Relaxed structures: Sc4Se3S

One point defect at a time was put into Sc4Se3S: Se vacancy (site 1 of 2); Se vacancy (site 2 of 2). The perfect cell has 32 atoms. Its lattice was held, and the atoms relaxed.

A neutral Se vacancy (site 1 of 2) in Sc4Se3S (Cmmm), 32-atom cell, relaxed in r2SCAN:
{"group": "Immm", "cell": {"a": 7.664, "b": 10.82, "c": 15.222}, "sites": [["S", "2a", 0, 0, 0], ["S", "2c", 0, 0, 0.5], ["S", "4i", 0, 0, 0.2483], ["Sc", "4g", 0, 0.234, 0], ["Sc", "4h", 0, 0.2329, 0.5], ["Sc", "8l", 0, 0.2353, 0.2477], ["Sc", "8m", 0.2251, 0, 0.1262], ["Sc", "8m", 0.227, 0, 0.3724], ["Se", "2d", 0, 0.5, 0], ["Se", "4j", 0, 0.5, 0.2527], ["Se", "16o", 0.2475, 0.2508, 0.3755]]}

A neutral Se vacancy (site 1 of 2) in Sc4Se3S (Cmmm), 32-atom cell, relaxed in PBEsol:
{"group": "Immm", "cell": {"a": 7.582, "b": 10.691, "c": 15.022}, "sites": [["S", "2a", 0, 0, 0], ["S", "2c", 0, 0, 0.5], ["S", "4i", 0, 0, 0.2485], ["Sc", "4g", 0, 0.2344, 0], ["Sc", "4h", 0, 0.232, 0.5], ["Sc", "8l", 0, 0.2363, 0.2478], ["Sc", "8m", 0.2248, 0, 0.1267], ["Sc", "8m", 0.2283, 0, 0.3723], ["Se", "2d", 0, 0.5, 0], ["Se", "4j", 0, 0.5, 0.2527], ["Se", "16o", 0.2475, 0.2509, 0.3756]]}

A neutral Se vacancy (site 2 of 2) in Sc4Se3S (Cmmm), 32-atom cell, relaxed in r2SCAN:
{"group": "C2/m", "cell": {"a": 13.259, "b": 15.222, "c": 7.664, "beta": 125.31}, "sites": [["S", "8j", 0.2496, 0.3748, 0.0026], ["Sc", "4i", 0.2435, 0.5, 0.2242], ["Sc", "4i", 0.2485, 0.5, 0.7773], ["Sc", "8j", 0.0123, 0.3788, 0.7686], ["Sc", "8j", 0.0136, 0.1263, 0.7624], ["Sc", "8j", 0.2499, 0.2493, 0.2272], ["Se", "2a", 0, 0, 0], ["Se", "2c", 0, 0, 0.5], ["Se", "2d", 0, 0.5, 0.5], ["Se", "4g", 0, 0.251, 0], ["Se", "4h", 0, 0.2543, 0.5], ["Se", "8j", 0.2494, 0.3759, 0.4998]]}

A neutral Se vacancy (site 2 of 2) in Sc4Se3S (Cmmm), 32-atom cell, relaxed in PBEsol:
{"group": "C2/m", "cell": {"a": 13.107, "b": 15.022, "c": 7.582, "beta": 125.34}, "sites": [["S", "8j", 0.2491, 0.1249, 0.4955], ["Sc", "4i", 0.2468, 0, 0.265], ["Sc", "4i", 0.2484, 0, 0.7211], ["Sc", "8j", 0.0113, 0.1224, 0.2582], ["Sc", "8j", 0.0134, 0.3735, 0.2645], ["Sc", "8j", 0.25, 0.2512, 0.2725], ["Se", "2b", 0, 0.5, 0], ["Se", "2c", 0, 0, 0.5], ["Se", "2d", 0, 0.5, 0.5], ["Se", "4g", 0, 0.2484, 0], ["Se", "4h", 0, 0.2462, 0.5], ["Se", "8j", 0.2497, 0.1242, 0.9995]]}
